Computed properties of LaNi2GeSb (P4/nmm)

The starting structure is a calculated one from the Open Quantum Materials Database.

Method
We optimised the atoms and lattice with plane-wave r2SCAN in our DFT code, keeping the symmetry. We then ran the hybrid HSE06 (our DFT code) on the result. For comparison we relaxed it with PBEsol (our DFT code).

Computing times, on virtual CPUs of a shared AMD EPYC server
Method | k-points | One run
r2SCAN (our DFT code) | 7×7×3 | 41 s on 1 CPU
r2SCAN (VASP) | 7×7×3 | not given
PBEsol (our DFT code) | 7×7×3 | 25 s on 1 CPU
r2SCAN (our DFT code, second run) | 7×7×3 | 86 s on 2 CPUs
TM (VASP) | 7×7×3 | not given
HSE06 (our DFT code) | 7×7×3 | 59 s on 6 CPUs
PBEsol+DMFT (w2dynamics) | 8×8×4 | not given
One run is the wall time to compute the 10-atom cell from scratch, at fixed geometry with those k-points, plus any analysis of its bands, orbitals and charges, which differs between methods. DMFT's k-points and times are for primitive cells, which can have fewer atoms, and one run covers its bands and all the iterations of its loop.

The properties listed below are for a state with no moment on Ni. HSE06 tends to make a metal's bands too wide and its moments too large, so a GGA is often nearer to measurement. The density of states is a broadened average over interpolated bands, and can be 20% or more from the value at the Fermi level itself.

Structure
The crystal is tetragonal (P4/nmm). Its primitive cell in JSON:
{"lattice_angstrom": [[4.3187, 0.0, 0.0], [0.0, 4.3187, 0.0], [0.0, 0.0, 9.9525]], "species": ["Ni", "Ni", "Ni", "Ni", "Ge", "Ge", "Sb", "Sb", "La", "La"], "fractional": [[0.0, 0.0, 0.0], [0.5, 0.5, 0.0], [0.5, 0.0, 0.6076], [0.0, 0.5, 0.3923], [0.0, 0.0, 0.5], [0.5, 0.5, 0.5], [0.5, 0.0, 0.8658], [0.0, 0.5, 0.1342], [0.5, 0.0, 0.2606], [0.0, 0.5, 0.7394]]}

Stability
At 0 K, the machine-learned potential PET-OMat-S finds no imaginary vibration in a supercell of 40 atoms.

Properties
Formation energy (eV/atom): r2SCAN gives −0.764, PBEsol gives −0.775
Volume per atom (Å³): r2SCAN gives 18.56, PBEsol gives 18.06
Density of states at E_F (states/eV per atom): r2SCAN gives 0.47, HSE06 gives 0.34, PBEsol gives 0.48
Highest phonon at Γ (cm⁻¹): PBEsol gives 255

It has no band gap in r2SCAN. It has none in HSE06 either. Dynamical mean-field theory (PBEsol+DMFT in w2dynamics; U = 8.5 eV and J = 0.93 eV on Ni d; a static U of 2 eV on Sb p; no 4f states) describes the paramagnet at 600 K. Such results depend on U and J, and some true Mott insulators stay metals. The paramagnet is a Fermi liquid. It has a mass enhancement of 1.2 and no large unscreened d moment.